Computed properties of Lu3Bi2SbO6 (C2/m)

This crystal was built from LuBiO2 (R-3m) by replacing 33.3% of the Bi by Sb in an ordered pattern.

Structure relaxed by r2SCAN in a DFT program. Relaxed separately: PBEsol and the machine-learned potential SevenNet-0.

Computing times, on virtual CPUs of a shared AMD EPYC server
Method | k-points | One run
r2SCAN | 6×6×4 | 1.7 min on 1 CPU
PBEsol | 6×6×4 | 72 s on 1 CPU
r2SCAN+D3(BJ)-ATM | 6×6×4 | 78 s on 1 CPU
HSE06 | 6×6×4 | 1.7 min on 6 CPUs
SevenNet-0 | n/a | under 1 s on 1 CPU
One run is the wall time to compute the 12-atom cell from scratch, at fixed geometry with those k-points, plus any analysis of its bands, orbitals and charges, which differs between methods.

The density of states is a broadened average over interpolated bands, and can be 20% or more from the value at the Fermi level itself.

Property | Method and value
Formation energy (eV/atom) | r2SCAN gives −2.546, PBEsol gives −2.405, SevenNet-0 gives −2.423
Volume per atom (Å³) | r2SCAN gives 17.31, PBEsol gives 17.08, SevenNet-0 gives 17.78
Bulk modulus (GPa) | PBEsol gives 121
Density of states within 0.4 eV of E_F (states/eV per atom) | r2SCAN gives 0.18, PBEsol gives 0.19

It has no band gap in r2SCAN, and the states at the Fermi level are mainly Bi p and Sb p. It has none in HSE06 either. With 8×8×6 k-points in place of 6×6×4, r2SCAN gives a density of states within 0.4 eV of E_F of 0.15 states/eV per atom.

At 0 K, SevenNet-0 finds it unstable, with imaginary vibration at the zone centre (down to 145i cm⁻¹).

The crystal is monoclinic (C2/m). Its primitive cell in POSCAR format:
Lu3Bi2SbO6
1.0
-5.1336 -2.9639 0.0002
5.1335 -2.9637 -0.0001
1.711 0.9878 6.8275
O Lu Sb Bi
6 3 1 2
Direct
0.3875 0 0.16
0.7176 0.6675 0.1527
0.0501 0.3325 0.1527
0.2824 0.3325 0.8473
0.6125 0 0.84
0.9499 0.6675 0.8473
0 0 0
0.3335 0.667 0
0.6665 0.333 0
0.5 0 0.5
0.8346 0.6691 0.5
0.1654 0.3309 0.5